Relaxed structures: PtP2

Films of PtP2 with (001) faces were cut to different thicknesses. Each has the bulk's composition, and bare surfaces. The in-plane lattice was held at the bulk's, and all atoms relaxed.

The (001) surface of PtP2 (Pa-3), 5.7 Å film, relaxed in PBEsol (VASP):
12
Lattice="5.6939 0 0 0 5.6939 0 0 0 17.109" pbc="T T F"
P 5.008 2.158 6.595
P 3.533 5.005 6.595
Pt 5.652 0.032 7.268
Pt 2.889 2.879 7.268
P 2.205 0.657 7.619
P 0.642 3.504 7.619
P 5.052 0.657 9.49
P 3.489 3.504 9.49
Pt 2.805 0.032 9.841
Pt 0.042 2.879 9.841
P 2.161 2.158 10.514
P 0.686 5.005 10.514

The (001) surface of PtP2 (Pa-3), 5.7 Å film, relaxed in r2SCAN (VASP):
12
Lattice="5.722 0 0 0 5.722 0 0 0 17.109" pbc="T T F"
P 5.044 2.176 6.582
P 3.539 5.037 6.582
Pt 5.677 0.033 7.26
Pt 2.906 2.894 7.26
P 2.225 0.652 7.609
P 0.636 3.513 7.609
P 5.086 0.652 9.5
P 3.497 3.513 9.5
Pt 2.816 0.033 9.849
Pt 0.045 2.894 9.849
P 2.183 2.176 10.527
P 0.678 5.037 10.527

The (001) surface of PtP2 (Pa-3), 8.5 Å film, relaxed in PBEsol (VASP):
18
Lattice="5.6939 0 0 0 5.6939 0 0 0 19.956" pbc="T T F"
P 4.98 1.983 6.601
P 3.561 4.83 6.601
Pt 2.875 2.717 7.284
Pt 5.666 5.564 7.284
P 2.226 0.506 7.655
P 0.621 3.353 7.655
P 5.047 0.648 9.37
P 3.494 3.495 9.37
Pt 2.847 0 9.978
Pt 0 2.847 9.978
P 2.2 2.199 10.586
P 0.647 5.046 10.586
P 5.073 2.341 12.301
P 3.467 5.188 12.301
Pt 0.028 0.13 12.672
Pt 2.819 2.977 12.672
P 2.133 0.864 13.355
P 0.714 3.71 13.355

The (001) surface of PtP2 (Pa-3), 11.4 Å film, relaxed in PBEsol (VASP):
24
Lattice="5.6939 0 0 0 5.6939 0 0 0 22.803" pbc="T T F"
P 5.003 2.065 6.579
P 3.538 4.912 6.579
Pt 2.881 2.805 7.268
Pt 5.66 5.652 7.268
P 2.219 0.576 7.688
P 0.627 3.423 7.688
P 5.057 0.719 9.353
P 3.483 3.566 9.353
Pt 2.833 0.079 9.978
Pt 0.014 2.926 9.978
P 2.219 2.296 10.587
P 0.628 5.143 10.587
P 5.065 2.296 12.216
P 3.475 5.143 12.216
Pt 5.68 0.079 12.825
Pt 2.861 2.926 12.825
P 2.21 0.719 13.45
P 0.636 3.566 13.45
P 5.066 0.576 15.115
P 3.474 3.423 15.115
Pt 0.034 2.805 15.535
Pt 2.813 5.652 15.535
P 2.156 2.065 16.224
P 0.691 4.912 16.224
